Relaxed structures: Ta4WC2N3

One point defect at a time was put into Ta4WC2N3: C-on-N antisite (site 1 of 3); N vacancy (site 2 of 3); Ta vacancy (next to 4 C and 2 N). The perfect cell has 30 atoms. Its lattice was held, and the atoms relaxed.

Ta4WC2N3 (Cm), relaxed in r2SCAN:
{"group": "Cm", "cell": {"a": 12.56, "b": 2.956, "c": 5.867, "beta": 95.27}, "sites": [["C", "2a", 0.0354, 0.5, 0.1376], ["C", "2a", 0.2331, 0.5, 0.9366], ["N", "2a", 0.135, 0, 0.529], ["N", "2a", 0.3312, 0, 0.3358], ["N", "2a", 0.4328, 0.5, 0.73], ["Ta", "2a", 0.0002, 0.5, 0.4977], ["Ta", "2a", 0.1004, 0, 0.9027], ["Ta", "2a", 0.2989, 0, 0.6992], ["Ta", "2a", 0.4003, 0.5, 0.1001], ["W", "2a", 0.1995, 0.5, 0.2979]]}

Ta4WC2N3 (Cm), relaxed in PBEsol:
{"group": "Cm", "cell": {"a": 12.506, "b": 2.942, "c": 5.839, "beta": 95.3}, "sites": [["C", "2a", 0.0355, 0.5, 0.1377], ["C", "2a", 0.2331, 0.5, 0.9369], ["N", "2a", 0.1349, 0, 0.5286], ["N", "2a", 0.3312, 0, 0.3351], ["N", "2a", 0.4328, 0.5, 0.7305], ["Ta", "2a", 0.0001, 0.5, 0.4983], ["Ta", "2a", 0.1003, 0, 0.9022], ["Ta", "2a", 0.2991, 0, 0.6992], ["Ta", "2a", 0.4003, 0.5, 0.1002], ["W", "2a", 0.1995, 0.5, 0.298]]}

A neutral C-on-N antisite (site 1 of 3) in Ta4WC2N3 (Cm), 30-atom cell, relaxed in r2SCAN:
30
Lattice="-0.5641 2.9564 5.8399 -6.28 4.4347 -0.0269 -6.28 -4.4347 -0.0269" pbc="T T T"
Ta -7.587 -1.48 0.545
Ta -1.31 0 0.578
Ta -7.588 1.48 0.554
C -5.911 -2.96 0.787
C -5.91 0.006 0.783
C -5.914 2.954 0.774
W -3.943 0.003 1.724
W -10.223 1.478 1.7
W -3.944 2.955 1.721
N -8.598 -0.004 1.917
N -8.593 2.965 1.917
N -2.311 1.473 1.951
Ta -6.557 -2.959 2.883
Ta -6.563 0.003 2.887
Ta -6.564 2.955 2.884
N -4.885 -1.483 3.072
N -4.875 1.48 3.066
N -4.885 4.437 3.071
Ta -9.195 0 4.037
Ta -9.196 2.956 4.039
Ta -2.921 1.478 4.071
N -7.535 -1.489 4.229
C -7.535 1.478 4.232
N -7.536 4.445 4.23
Ta -11.806 2.954 5.227
Ta -5.53 1.479 5.258
Ta -5.527 4.436 5.252
C -10.167 1.477 5.432
C -10.158 4.433 5.433
C -3.878 2.958 5.459

A neutral C-on-N antisite (site 1 of 3) in Ta4WC2N3 (Cm), 30-atom cell, relaxed in PBEsol:
30
Lattice="-0.5631 2.9421 5.8114 -6.2527 4.4132 -0.0252 -6.2527 -4.4132 -0.0252" pbc="T T T"
Ta -7.554 -1.472 0.546
Ta -1.304 0 0.576
Ta -7.555 1.472 0.553
C -5.885 -2.946 0.784
C -5.884 0.006 0.78
C -5.887 2.94 0.773
W -3.925 0.002 1.717
W -10.178 1.471 1.695
W -3.927 2.941 1.714
N -8.561 -0.002 1.906
N -2.301 1.466 1.938
N -8.556 2.95 1.906
Ta -6.531 -2.944 2.873
Ta -6.535 0.002 2.877
Ta -6.537 2.942 2.874
N -4.857 1.473 3.05
N -4.865 -1.475 3.055
N -4.865 4.416 3.054
Ta -9.155 0 4.021
Ta -9.155 2.942 4.023
Ta -2.907 1.471 4.052
N -7.505 -1.481 4.214
C -7.504 1.471 4.215
N -7.505 4.423 4.214
Ta -5.507 1.472 5.229
Ta -11.757 2.94 5.2
Ta -5.505 4.414 5.223
C -10.123 1.47 5.409
C -3.863 2.944 5.435
C -10.115 4.412 5.411

A neutral N vacancy (site 2 of 3) in Ta4WC2N3 (Cm), 30-atom cell, relaxed in r2SCAN:
29
Lattice="-0.5641 2.9564 5.8399 -6.28 4.4347 -0.0269 -6.28 -4.4347 -0.0269" pbc="T T T"
Ta -7.572 -1.491 0.542
Ta -7.575 1.492 0.543
Ta -1.317 0.001 0.581
C -5.917 -2.952 0.776
C -5.91 0 0.78
C -5.917 2.952 0.772
W -3.939 0 1.719
W -10.247 1.486 1.696
W -3.967 2.948 1.718
N -2.314 1.488 1.941
N -8.595 2.947 1.918
Ta -6.561 -2.951 2.885
Ta -6.519 -0.001 2.906
Ta -6.562 2.954 2.881
N -4.882 -1.471 3.08
N -4.883 1.474 3.076
N -4.895 4.431 3.062
Ta -9.215 0.001 4.039
Ta -9.2 2.95 4.041
Ta -2.923 1.484 4.066
N -7.535 -1.465 4.229
N -7.539 1.462 4.226
N -7.541 4.437 4.233
Ta -11.798 2.957 5.244
Ta -5.527 4.43 5.237
Ta -5.528 1.483 5.25
C -10.148 1.476 5.448
C -10.152 4.432 5.448
C -3.877 2.961 5.452

A neutral N vacancy (site 2 of 3) in Ta4WC2N3 (Cm), 30-atom cell, relaxed in PBEsol:
29
Lattice="-0.5631 2.9421 5.8114 -6.2527 4.4132 -0.0252 -6.2527 -4.4132 -0.0252" pbc="T T T"
Ta -7.541 -1.479 0.545
Ta -7.544 1.48 0.547
Ta -1.31 0 0.58
C -5.893 -2.936 0.774
C -5.884 0 0.781
C -5.892 2.936 0.771
W -3.921 0 1.712
W -10.202 1.479 1.691
W -3.948 2.933 1.711
N -2.304 1.48 1.927
N -8.557 2.934 1.906
Ta -6.535 -2.937 2.876
Ta -6.495 -0.002 2.896
Ta -6.536 2.939 2.872
N -4.871 4.41 3.041
N -4.863 -1.464 3.062
N -4.864 1.466 3.059
Ta -9.173 0.001 4.014
Ta -2.91 1.477 4.047
Ta -9.159 2.936 4.023
N -7.503 -1.46 4.216
N -7.507 1.455 4.212
N -7.51 4.416 4.218
Ta -5.506 1.476 5.223
Ta -11.749 2.942 5.218
Ta -5.504 4.409 5.209
C -10.104 1.466 5.423
C -3.861 2.948 5.427
C -10.109 4.412 5.423

A neutral Ta vacancy (next to 4 C and 2 N) in Ta4WC2N3 (Cm), 30-atom cell, relaxed in r2SCAN:
29
Lattice="-0.5641 2.9564 5.8399 -6.28 4.4347 -0.0269 -6.28 -4.4347 -0.0269" pbc="T T T"
Ta -7.44 1.483 0.483
Ta -7.588 -1.487 0.57
Ta -1.311 0.021 0.598
C -5.897 -2.953 0.774
C -5.941 3.039 0.844
C -5.934 -0.097 0.864
W -3.977 -0.008 1.676
W -10.202 1.473 1.667
W -3.966 2.968 1.67
N -8.586 -0.003 1.944
N -2.33 1.489 1.941
N -8.554 2.94 1.904
Ta -6.58 -0.007 2.917
Ta -6.544 3.009 2.889
Ta -6.539 5.862 2.904
N -4.854 4.433 2.958
N -4.9 -1.483 3.089
N -4.9 1.489 3.075
Ta -9.205 2.957 4.027
Ta -9.323 0.002 4.071
Ta -2.937 1.478 4.053
N -7.617 4.439 4.143
N -7.547 -1.483 4.235
N -7.56 1.481 4.24
Ta -5.515 1.502 5.291
Ta -11.793 2.932 5.251
C -10.148 4.435 5.42
C -10.099 1.587 5.462
C -3.83 2.848 5.504

A neutral Ta vacancy (next to 4 C and 2 N) in Ta4WC2N3 (Cm), 30-atom cell, relaxed in PBEsol:
29
Lattice="-0.5631 2.9421 5.8114 -6.2527 4.4132 -0.0252 -6.2527 -4.4132 -0.0252" pbc="T T T"
Ta -7.421 1.476 0.485
Ta -7.556 -1.479 0.568
Ta -1.304 0.019 0.597
C -5.872 -2.938 0.774
C -5.91 3.022 0.844
C -5.903 -0.095 0.859
W -3.957 -0.003 1.673
W -10.158 1.468 1.66
W -3.948 2.948 1.664
N -8.546 0 1.928
N -2.314 1.482 1.933
N -8.515 2.924 1.893
Ta -6.553 -0.005 2.905
Ta -6.513 2.992 2.89
N -4.833 4.412 2.938
Ta -6.509 5.835 2.902
N -4.879 -1.473 3.068
N -4.877 1.478 3.059
Ta -2.923 1.471 4.035
Ta -9.166 2.942 4.008
Ta -9.278 0 4.051
N -7.588 4.416 4.127
N -7.521 -1.471 4.218
N -7.536 1.469 4.223
Ta -11.747 2.914 5.221
Ta -5.495 1.5 5.259
C -10.061 1.575 5.438
C -10.105 4.414 5.397
C -3.817 2.84 5.479
